Monoclinic Sr3Ca3Pt3Ag2Au from first principles

Sr3Ca3Pt3Ag2Au was built from SrCaPtAu (Amm2) by replacing 66.7% of the Au by Ag in an ordered pattern.

Structure relaxed by r2SCAN in a DFT program. Relaxed separately: PBEsol and the machine-learned potential SevenNet-0.

Computing times, on virtual CPUs of a shared AMD EPYC server
Method | k-points | One run
r2SCAN | 6×5×5 | 2.2 min on 2 CPUs
PBEsol | 6×5×5 | 2.6 min on 1 CPU
SevenNet-0 | n/a | under 1 s on 1 CPU
One run is the wall time to compute the 12-atom cell from scratch, at fixed geometry with those k-points, plus any analysis of its bands, orbitals and charges, which differs between methods.

The density of states is a broadened average over interpolated bands, and can be 20% or more from the value at the Fermi level itself.

The crystal is monoclinic (C2). Its primitive cell in extended XYZ format, in Å:
12
Lattice="-4.5321 -4.1397 0 4.5346 -2.0727 5.5952 -4.5346 2.0727 5.5952" pbc="T T T"
Ca -2.26 -4.168 8.084
Ca -2.267 0.001 8.016
Ca -2.271 -2.043 2.488
Sr -9.041 -2.076 5.607
Sr -0.025 -2.061 5.607
Sr -4.533 -2.069 5.613
Pt -4.527 -4.135 3.121
Pt -0.005 -2.075 8.716
Pt -4.533 -2.069 8.725
Ag -2.263 -4.167 4.76
Ag -2.269 -2.044 10.356
Au -2.267 0.001 4.83

Property | Method and value
Formation energy (eV/atom) | r2SCAN gives −0.705, PBEsol gives −0.609, SevenNet-0 gives −0.660
Volume per atom (Å³) | r2SCAN gives 26.27, PBEsol gives 25.41, SevenNet-0 gives 26.81
Bulk modulus (GPa) | PBEsol gives 51, SevenNet-0 gives 47
Density of states within 0.4 eV of E_F (states/eV per atom) | r2SCAN gives 0.38, PBEsol gives 0.41
Shear modulus (GPa) | PBEsol gives 22, SevenNet-0 gives 17
Debye temperature from elasticity (K) | PBEsol gives 195, SevenNet-0 gives 173

It has no band gap in r2SCAN.

At 0 K, r2SCAN finds no imaginary vibration at the zone centre.